Relaxed structures: MoMn

Films of MoMn with (010) faces were cut to different thicknesses. Each has the bulk's composition, and bare surfaces. Indices refer to the conventional cell of the ordered crystal (Cmmm). On the cubic axes of the simpler crystal in which Mn and Mo aren't told apart, (010) is of the type {110}. The in-plane lattice was held at the bulk's, and all atoms relaxed.

The (010) surface of MoMn (Cmmm), 4.2 Å film, spin-polarized, relaxed in PBEsol (GPAW):
4
Lattice="4.0773 0 0 0 3.0704 0 0 0 15.1135" pbc="T T F"
Mo 2.039 0 6.519
Mn 0 1.535 6.663
Mn 0 0 8.451
Mo 2.039 1.535 8.595

The (010) surface of MoMn (Cmmm), 16.9 Å film, spin-polarized, relaxed in PBEsol (GPAW) (doubtful):
16
Lattice="4.0773 0 0 0 3.0704 0 0 0 27.7944" pbc="T T F"
Mo 2.039 0 6.484
Mn 0 1.535 6.655
Mn 0 0 8.645
Mo 2.039 1.535 8.589
Mo 2.039 0 10.726
Mn 0 1.535 10.706
Mo 2.039 1.535 12.828
Mn 0 0 12.865
Mn 0 1.535 14.929
Mo 2.039 0 14.966
Mn 0 0 17.089
Mo 2.039 1.535 17.068
Mn 0 1.535 19.149
Mo 2.039 0 19.206
Mn 0 0 21.139
Mo 2.039 1.535 21.31
